Relaxed structures: Ir4ZnGa3

In Ir4ZnGa3, every Zn atom was replaced by Ag or Hg. Each began in the structure of Ir4ZnGa3, and the atoms and the lattice relaxed within its symmetry.

Ir4ZnGa3 (P4/mmm), relaxed in r2SCAN (VASP):
{"group": "P4/mmm", "cell": {"a": 4.264, "c": 6.048}, "sites": [["Ga", "1b", 0, 0, 0.5], ["Ga", "1c", 0.5, 0.5, 0], ["Ga", "1d", 0.5, 0.5, 0.5], ["Ir", "4i", 0, 0.5, 0.2527], ["Zn", "1a", 0, 0, 0]]}

Ir4ZnGa3 (P4/mmm), relaxed in PBEsol (VASP):
{"group": "P4/mmm", "cell": {"a": 4.253, "c": 6.028}, "sites": [["Ga", "1b", 0, 0, 0.5], ["Ga", "1c", 0.5, 0.5, 0], ["Ga", "1d", 0.5, 0.5, 0.5], ["Ir", "4i", 0, 0.5, 0.2522], ["Zn", "1a", 0, 0, 0]]}

Ir4ZnGa3 (P4/mmm), relaxed in SCAN (VASP):
{"group": "P4/mmm", "cell": {"a": 4.219, "c": 5.986}, "sites": [["Ga", "1b", 0, 0, 0.5], ["Ga", "1c", 0.5, 0.5, 0], ["Ga", "1d", 0.5, 0.5, 0.5], ["Ir", "4i", 0, 0.5, 0.2526], ["Zn", "1a", 0, 0, 0]]}

Ir4ZnGa3 (P4/mmm), relaxed in LDA (SIESTA):
{"group": "P4/mmm", "cell": {"a": 4.23, "c": 5.983}, "sites": [["Ga", "1b", 0, 0, 0.5], ["Ga", "1c", 0.5, 0.5, 0], ["Ga", "1d", 0.5, 0.5, 0.5], ["Ir", "4i", 0, 0.5, 0.2516], ["Zn", "1a", 0, 0, 0]]}

Ir4AgGa3 (P4/mmm), relaxed in PBEsol (VASP):
{"group": "P4/mmm", "cell": {"a": 4.271, "c": 6.212}, "sites": [["Ag", "1a", 0, 0, 0], ["Ga", "1b", 0, 0, 0.5], ["Ga", "1c", 0.5, 0.5, 0], ["Ga", "1d", 0.5, 0.5, 0.5], ["Ir", "4i", 0, 0.5, 0.264]]}

Ir4AgGa3 (P4/mmm), relaxed in LDA (SIESTA):
{"group": "P4/mmm", "cell": {"a": 4.247, "c": 6.183}, "sites": [["Ag", "1a", 0, 0, 0], ["Ga", "1b", 0, 0, 0.5], ["Ga", "1c", 0.5, 0.5, 0], ["Ga", "1d", 0.5, 0.5, 0.5], ["Ir", "4i", 0, 0.5, 0.2639]]}

Ir4HgGa3 (P4/mmm), relaxed in PBEsol (VASP):
{"group": "P4/mmm", "cell": {"a": 4.187, "c": 6.673}, "sites": [["Ga", "1b", 0, 0, 0.5], ["Ga", "1c", 0.5, 0.5, 0], ["Ga", "1d", 0.5, 0.5, 0.5], ["Hg", "1a", 0, 0, 0], ["Ir", "4i", 0, 0.5, 0.2725]]}

Ir4HgGa3 (P4/mmm), relaxed in SCAN (VASP):
{"group": "P4/mmm", "cell": {"a": 4.138, "c": 6.707}, "sites": [["Ga", "1b", 0, 0, 0.5], ["Ga", "1c", 0.5, 0.5, 0], ["Ga", "1d", 0.5, 0.5, 0.5], ["Hg", "1a", 0, 0, 0], ["Ir", "4i", 0, 0.5, 0.2739]]}

Ir4HgGa3 (P4/mmm), relaxed in LDA (SIESTA):
{"group": "P4/mmm", "cell": {"a": 4.165, "c": 6.607}, "sites": [["Ga", "1b", 0, 0, 0.5], ["Ga", "1c", 0.5, 0.5, 0], ["Ga", "1d", 0.5, 0.5, 0.5], ["Hg", "1a", 0, 0, 0], ["Ir", "4i", 0, 0.5, 0.2717]]}

Ir4HgGa3 (P4/mmm), held on the lattice of Ir4ZnGa3, relaxed in r2SCAN (VASP):
{"group": "P4/mmm", "cell": {"a": 4.264, "c": 6.048}, "sites": [["Ga", "1b", 0, 0, 0.5], ["Ga", "1c", 0.5, 0.5, 0], ["Ga", "1d", 0.5, 0.5, 0.5], ["Hg", "1a", 0, 0, 0], ["Ir", "4i", 0, 0.5, 0.2654]]}

Ir4HgGa3 (P4/mmm), held on the lattice of Ir4ZnGa3, relaxed in PBEsol (VASP):
{"group": "P4/mmm", "cell": {"a": 4.253, "c": 6.028}, "sites": [["Ga", "1b", 0, 0, 0.5], ["Ga", "1c", 0.5, 0.5, 0], ["Ga", "1d", 0.5, 0.5, 0.5], ["Hg", "1a", 0, 0, 0], ["Ir", "4i", 0, 0.5, 0.2647]]}

Ir4HgGa3 (P4/mmm), held on the lattice of Ir4ZnGa3, relaxed in LDA (SIESTA):
{"group": "P4/mmm", "cell": {"a": 4.23, "c": 5.983}, "sites": [["Ga", "1b", 0, 0, 0.5], ["Ga", "1c", 0.5, 0.5, 0], ["Ga", "1d", 0.5, 0.5, 0.5], ["Hg", "1a", 0, 0, 0], ["Ir", "4i", 0, 0.5, 0.2643]]}
